Hexagonal Ti6IrPd from first principles

This crystal was built from Mn6IrPt (P-6m2; itself made from Mn3Pt by substitution) by replacing Pt by Pd, then replacing Mn by Ti.

How was it computed?
Quantum ESPRESSO relaxed the cell in PBE, with GBRV 1.5 ultrasoft PBE pseudopotentials, cutoffs of 45 Ry for the orbitals and 360 Ry for the density, and Gaussian smearing of 0.1 eV. That geometry also served for r2SCAN (VASP). A copy was also relaxed with the machine-learned potential SevenNet-l3i5 and PBEsol (VASP).

Computing times, on virtual CPUs of a shared server
Method | k-points | One run
PBE (Quantum ESPRESSO) | 8×8×9 | 90 s on 8 CPUs
PBEsol (VASP) | 8×8×9 | not given
r2SCAN (VASP) | 8×8×9 | not given
SevenNet-l3i5 | n/a | under 1 s on 1 CPU
One run is the wall time to compute the 8-atom cell from scratch, at fixed geometry with those k-points, plus any analysis of its bands, orbitals and charges, which differs between methods.

A machine-learned potential finds that this structure, once disturbed, distorts and gains at least 105 meV per atom. The density of states is a broadened average over interpolated bands, and can be 20% or more from the value at the Fermi level itself.

Where are the atoms?
{"space_group": "P-6m2 (No. 187)", "abc_angstrom": [5.606, 5.606, 4.774], "angles": [90, 90, 120], "sites": [["Ti", "3j", 0.5065, 0.013, 0], ["Ti", "3k", 0.1629, 0.3258, 0.5], ["Ir", "1f", 0.6667, 0.3333, 0.5], ["Pd", "1a", 0, 0, 0]]}

What does the calculation predict?
Formation energy (eV/atom): PBE gives −0.312, SevenNet-l3i5 gives −0.410, PBEsol gives −0.323
Volume per atom (Å³): PBE gives 16.24, SevenNet-l3i5 gives 16.32, PBEsol gives 15.63
Density of states at E_F (states/eV per atom): PBE gives 1.47, r2SCAN gives 1.30, PBEsol gives 1.40

It has no band gap in PBE, and the states at the Fermi level are mainly Ti d.

What is known of its stability?
At 0 K, SevenNet-l3i5 finds almost no stiffness against one strain.